Relaxed structures: SnGeO4

One point defect at a time was put into SnGeO4: O vacancy (next to 1 Ge and 2 Sn); Ge vacancy; Sn-on-Ge antisite. The perfect cell has 30 atoms. Its lattice was held, and the atoms relaxed.

SnGeO4 (I-4m2), relaxed in PBE+D3 (SIESTA):
{"group": "I-4m2", "cell": {"a": 3.968, "c": 9.827}, "sites": [["Ge", "2c", 0, 0.5, 0.25], ["O", "4e", 0, 0, 0.2147], ["O", "4f", 0, 0.5, 0.0576], ["Sn", "2a", 0, 0, 0]]}

A neutral O vacancy (next to 1 Ge and 2 Sn) in SnGeO4 (I-4m2), 30-atom cell, relaxed in PBE (VASP):
29
Lattice="-1.9604 5.8813 4.9083 -5.8813 -1.9604 -4.9083 -5.8813 -1.9604 4.9083" pbc="T T T"
Sn -5.881 -1.96 -4.868
O -5.881 -1.96 -2.771
Ge -5.854 0.008 -2.41
O -1.984 -0.119 -0.572
O -6.044 -0.02 -0.589
Sn -4.018 -0.066 -0.061
Sn -8.233 0.022 0.06
O -3.921 1.96 0.397
O -7.809 -1.916 0.586
O -7.728 1.958 0.628
O -3.964 -0.013 2.015
O -3.877 3.934 2.015
O -11.76 -0.007 2.176
O -7.845 0.007 2.176
Ge -3.921 1.96 2.215
Ge -7.794 -1.962 2.462
Ge -7.869 1.952 2.498
O -9.828 -1.993 2.782
O -5.881 -1.96 2.843
O -9.777 1.993 2.782
O -2.238 1.936 2.891
O -5.604 1.985 2.891
O -7.679 1.98 4.319
O -11.739 2.079 4.336
Sn -9.705 2.027 4.847
Sn -5.49 1.938 4.968
O -5.996 0.002 5.536
O -5.914 3.876 5.494
Ge -5.929 3.922 7.37

A neutral O vacancy (next to 1 Ge and 2 Sn) in SnGeO4 (I-4m2), 30-atom cell, relaxed in PBE+D3 (SIESTA):
29
Lattice="-1.9838 5.9513 4.9134 -5.9513 -1.9838 -4.9134 -5.9513 -1.9838 4.9134" pbc="T T T"
Sn -5.951 -1.984 -4.865
O -5.951 -1.984 -2.77
Ge -5.959 0.009 -2.406
O -2.012 -0.2 -0.569
O -6.13 -0.031 -0.582
Sn -4.08 -0.079 -0.084
Sn -8.385 0.031 0.095
O -3.968 1.984 0.364
O -7.858 -1.923 0.578
O -7.717 1.969 0.627
O -4.02 -0.007 2.001
O -3.915 3.975 2.001
O -11.875 -0.001 2.205
O -7.962 0.001 2.205
Ge -3.968 1.984 2.194
Ge -7.884 -2.003 2.463
Ge -7.928 1.975 2.508
O -9.954 -2.032 2.753
O -9.883 2.032 2.753
O -5.951 -1.984 2.853
O -5.651 2.014 2.916
O -2.284 1.954 2.916
O -7.757 2.015 4.332
O -11.874 2.184 4.344
Sn -9.806 2.063 4.829
Sn -5.501 1.953 5.008
O -6.17 0.015 5.541
O -6.028 3.907 5.491
Ge -6.003 3.987 7.376

A neutral Ge vacancy in SnGeO4 (I-4m2), 30-atom cell, relaxed in PBE (VASP):
{"group": "I-4", "cell": {"a": 8.767, "c": 9.817}, "sites": [["Ge", "8g", 0.0899, 0.225, 0.7519], ["O", "4e", 0, 0, 0.2434], ["O", "4f", 0, 0.5, 0.0935], ["O", "8g", 0.061, 0.7757, 0.2575], ["O", "8g", 0.0639, 0.2156, 0.944], ["O", "8g", 0.0991, 0.6988, 0.6995], ["O", "8g", 0.1185, 0.224, 0.5543], ["Sn", "2a", 0, 0, 0], ["Sn", "8g", 0.0861, 0.692, 0.4728]]}

A neutral Ge vacancy in SnGeO4 (I-4m2), 30-atom cell, relaxed in PBE+D3 (SIESTA):
{"group": "I-4", "cell": {"a": 8.872, "c": 9.827}, "sites": [["Ge", "8g", 0.0906, 0.2265, 0.7531], ["O", "4e", 0, 0, 0.243], ["O", "4f", 0, 0.5, 0.1059], ["O", "8g", 0.0566, 0.2198, 0.9454], ["O", "8g", 0.0593, 0.7781, 0.2543], ["O", "8g", 0.0994, 0.7011, 0.6964], ["O", "8g", 0.1234, 0.2288, 0.5551], ["Sn", "2a", 0, 0, 0], ["Sn", "8g", 0.0831, 0.6911, 0.4703]]}

A neutral Sn-on-Ge antisite in SnGeO4 (I-4m2), 30-atom cell, relaxed in PBE (VASP):
{"group": "I-4", "cell": {"a": 8.767, "c": 9.817}, "sites": [["Ge", "8g", 0.0964, 0.1993, 0.7469], ["O", "4e", 0, 0, 0.2152], ["O", "4f", 0, 0.5, 0.0422], ["O", "8g", 0.0958, 0.1995, 0.555], ["O", "8g", 0.1004, 0.7009, 0.7175], ["O", "8g", 0.1041, 0.1962, 0.9392], ["O", "8g", 0.1065, 0.7075, 0.2911], ["Sn", "2a", 0, 0, 0], ["Sn", "2c", 0, 0.5, 0.25], ["Sn", "8g", 0.1043, 0.7021, 0.5045]]}

A neutral Sn-on-Ge antisite in SnGeO4 (I-4m2), 30-atom cell, relaxed in PBE+D3 (SIESTA):
{"group": "I-4", "cell": {"a": 8.872, "c": 9.827}, "sites": [["Ge", "8g", 0.0969, 0.1985, 0.7462], ["O", "4e", 0, 0, 0.2157], ["O", "4f", 0, 0.5, 0.0406], ["O", "8g", 0.0947, 0.1974, 0.5542], ["O", "8g", 0.0999, 0.7007, 0.7192], ["O", "8g", 0.1084, 0.706, 0.2917], ["O", "8g", 0.1105, 0.1928, 0.939], ["Sn", "2a", 0, 0, 0], ["Sn", "2c", 0, 0.5, 0.25], ["Sn", "8g", 0.1046, 0.7018, 0.5056]]}
